Relaxed structures: HfTiN2

In HfTiN2, every Ti atom was replaced by Ge, Zr or Mo. Each began in the structure of HfTiN2, and the atoms and the lattice relaxed within its symmetry.

HfZrN2 (P4/nmm), held on the lattice of HfTiN2, relaxed in PBE (VASP):
{"group": "P4/nmm", "origin": 2, "cell": {"a": 3.125, "c": 8.832}, "sites": [["Hf", "2c", 0.25, 0.25, 0.126], ["N", "2c", 0.25, 0.25, 0.3719], ["N", "2c", 0.25, 0.25, 0.8777], ["Zr", "2c", 0.25, 0.25, 0.6237]]}
